Relaxed structures: Mn3Fe4Co

One point defect at a time was put into Mn3Fe4Co: Mn vacancy (next to 4 Fe and 4 Mn); Mn vacancy (next to 2 Co, 4 Fe and 2 Mn); H interstitial. The perfect cell has 32 atoms. Its lattice was held, and the atoms relaxed.

A neutral Mn vacancy (next to 4 Fe and 4 Mn) in Mn3Fe4Co (C2/m), 32-atom cell, spin-polarized, relaxed in PBEsol (doubtful):
{"group": "C2/m", "cell": {"a": 11.164, "b": 11.045, "c": 7.873, "beta": 134.57}, "sites": [["Co", "4f", 0.25, 0.25, 0.5], ["Co", "4i", 0.2481, 0.5, 0.9961], ["Fe", "2a", 0, 0, 0], ["Fe", "2b", 0, 0.5, 0], ["Fe", "4e", 0.25, 0.25, 0], ["Fe", "4h", 0, 0.2518, 0.5], ["Fe", "4i", 0.2479, 0.5, 0.5005], ["Fe", "8j", 0.2411, 0.1204, 0.741], ["Fe", "8j", 0.2496, 0.3748, 0.7499], ["Mn", "2d", 0, 0.5, 0.5], ["Mn", "4g", 0, 0.2491, 0], ["Mn", "8j", 0.0001, 0.375, 0.7507], ["Mn", "8j", 0.0001, 0.1211, 0.2586]]}

A neutral Mn vacancy (next to 2 Co, 4 Fe and 2 Mn) in Mn3Fe4Co (C2/m), 32-atom cell, spin-polarized, relaxed in PBEsol (doubtful):
31
Lattice="-3.9672 5.5226 -3.9269 -3.9672 -5.5226 -3.9269 -3.9863 -5.5226 3.9461" pbc="T T T"
Fe -7.961 -1.37 -5.886
Mn -5.955 2.753 -5.879
Mn -9.938 -4.122 -3.899
Mn -5.952 -4.126 -3.933
Co -7.938 -2.764 -3.918
Fe -3.978 -2.77 -3.925
Mn -5.956 -1.381 -3.922
Fe -7.933 0.009 -3.919
Co -3.973 0.002 -3.926
Mn -5.959 1.365 -3.911
Fe -9.937 -5.558 -1.989
Mn -5.956 -5.514 -1.965
Fe -3.972 -4.142 -1.959
Fe -3.951 -1.391 -1.958
Fe -1.983 0.014 -1.957
Fe -3.972 1.381 -1.959
Fe -5.961 2.748 -1.96
Fe -7.926 -6.9 -1.95
Fe -7.949 -4.142 -1.949
Fe -5.96 -2.726 -1.909
Fe -7.972 -1.384 -1.949
Mn -5.966 -0.063 -1.835
Mn -5.965 -6.903 0.014
Mn -5.96 -4.162 0.001
Fe -7.921 -2.742 0.022
Co -4.003 -2.743 0.013
Mn -1.988 -1.381 0.005
Co -7.927 -0.018 0.016
Fe -4.01 -0.02 0.007
Mn -5.964 -2.699 1.864
Fe -3.982 -4.142 1.978

A neutral H interstitial in Mn3Fe4Co (C2/m), 32-atom cell, spin-polarized, relaxed in PBEsol:
33
Lattice="-3.9672 5.5226 -3.9269 -3.9672 -5.5226 -3.9269 -3.9863 -5.5226 3.9461" pbc="T T T"
Mn -5.955 -2.75 -5.877
Fe -7.938 -1.381 -5.884
Mn -9.928 -4.142 -3.92
Mn -5.955 -4.133 -3.934
Co -7.941 -2.761 -3.915
Mn -5.941 -1.385 -3.915
Fe -7.888 -0.025 -3.86
Co -3.968 0.002 -3.927
Mn -5.945 1.385 -3.922
Fe -3.98 2.771 -3.922
Fe -7.959 -6.907 -1.953
Mn -6.026 -5.553 -2.035
Fe -3.926 -4.108 -2
Fe -5.962 -2.759 -1.956
Fe -3.972 -1.375 -1.959
Fe -1.982 -0.004 -1.956
Fe -3.979 1.384 -1.953
Fe -9.93 -5.524 -1.944
Fe -7.952 -4.139 -1.95
Mn -9.929 -2.757 -1.95
Fe -7.942 -1.388 -1.934
Mn -5.956 0 -1.948
H -4.975 -4.897 -0.976
Fe -7.951 -8.278 0.01
Mn -5.967 -6.908 0.022
Co -3.972 -2.757 0.012
Mn -5.967 -1.372 0.012
Mn -1.99 -1.393 -0.013
Fe -3.98 0 0.002
Co -0.004 0 -0.004
Mn -6.012 -4.096 0.076
Fe -3.98 -4.135 1.987
Fe -1.996 -2.759 1.971
